Relaxed structures: Cd5SeTe4

The amount of Sb in Cd5SeTe4 was varied, by putting it in place of one Te atom (site 4 of 4) in cells of 30 and 10 atoms. In each cell the atoms and the lattice relaxed.

Sb substituting for Te (site 4 of 4) in Cd5SeTe4 (R3m), 8.33% Sb, spin-polarized, relaxed in PBE:
30
Lattice="-6.9133 3.9914 0.0067 6.9161 3.9963 -0.0034 2.3182 -1.3384 -18.9085" pbc="T T T"
Te 2.319 1.327 -18.083
Te 4.623 5.318 -18.083
Sb 0.016 5.317 -18.039
Cd 0.008 5.321 -15.259
Cd -2.294 1.324 -15.212
Cd 2.316 1.326 -15.215
Te 0.012 -0.006 -14.194
Te -2.292 3.986 -14.191
Te 2.316 3.989 -14.197
Cd 0.008 0.006 -11.345
Cd -2.304 3.983 -11.341
Cd 2.319 3.988 -11.347
Te 0.009 2.665 -10.335
Te 4.624 2.657 -10.344
Te 2.31 6.649 -10.335
Cd -4.604 2.657 -7.475
Cd 0.007 2.66 -7.478
Cd 4.617 2.661 -7.489
Te 2.314 1.329 -6.486
Te 0.007 5.322 -6.48
Te 4.619 5.321 -6.486
Cd 2.322 1.335 -3.616
Cd -0.005 5.329 -3.608
Cd 4.618 5.311 -3.616
Se 0.018 0.004 -2.872
Se -2.298 3.976 -2.869
Se 2.302 3.997 -2.872
Cd 2.359 3.964 -0.177
Cd 6.852 3.967 -0.18
Cd -2.31 4.063 -0.173

Sb substituting for Te (site 4 of 4) in Cd5SeTe4 (R3m), 25% Sb, spin-polarized, relaxed in PBE:
10
Lattice="4.5573 0 0 -2.2786 3.9467 0 -2.2786 1.3156 19.2661" pbc="T T T"
Sb 0 2.631 0.928
Cd 0 2.631 3.742
Te 2.279 1.316 4.864
Cd 2.279 1.316 7.698
Te -2.279 3.947 8.767
Cd -2.279 3.947 11.615
Te 0 2.631 12.665
Cd 0 2.631 15.535
Se 2.279 1.316 16.325
Cd 2.279 1.316 19.009
